Relaxed structures: Hf2Si

Films of Hf2Si were cut with (100) or (101) faces. Each has the bulk's composition, and bare surfaces. The in-plane lattice was held at the bulk's, and all atoms relaxed.

The (100) surface of Hf2Si (I4/mcm), 12.9 Å film, relaxed in LDA (VASP):
24
Lattice="6.4522 0 0 0 5.1169 0 0 0 24.6991" pbc="T T F"
Hf 5.388 0 6.66
Hf 1.064 2.558 6.66
Si 3.226 1.279 7.516
Si 3.226 3.838 7.516
Hf 1.011 0 8.526
Hf 5.442 2.558 8.526
Hf 4.241 0 9.723
Hf 2.212 2.558 9.723
Si 0 1.279 10.741
Si 0 3.838 10.741
Hf 2.213 0 11.755
Hf 4.24 2.558 11.755
Hf 5.439 0 12.944
Hf 1.013 2.558 12.944
Si 3.226 1.279 13.958
Si 3.226 3.838 13.958
Hf 1.014 0 14.976
Hf 5.438 2.558 14.976
Hf 4.237 0 16.173
Hf 2.216 2.558 16.173
Si 0 1.279 17.183
Si 0 3.838 17.183
Hf 2.162 0 18.039
Hf 4.29 2.558 18.039

The (101) surface of Hf2Si (I4/mcm), 14.0 Å film, relaxed in LDA (VASP):
21
Lattice="5.2308 -0.0001 0 -1.2513 5.0789 0 0 0 25.7777" pbc="T T F"
Hf 1.904 3.838 6.653
Si 3.329 1.48 6.814
Hf 0.708 0.738 7.335
Hf -0.477 3.204 8.47
Si 2.137 2.416 8.894
Hf 3.504 0.057 9.226
Hf 0.745 0.721 10.517
Si 0.858 3.43 10.886
Hf 3.47 2.676 11.269
Hf 3.474 0.106 12.516
Si -0.394 4.42 12.889
Hf 0.975 2.064 13.262
Hf 3.471 2.675 14.509
Si 4.827 0.32 14.892
Hf 0.973 4.64 15.26
Hf 0.92 2.081 16.552
Si 3.538 1.319 16.884
Hf 3.677 4.048 17.307
Hf 0.999 4.608 18.442
Si 2.343 2.252 18.964
Hf -0.257 1.433 19.125
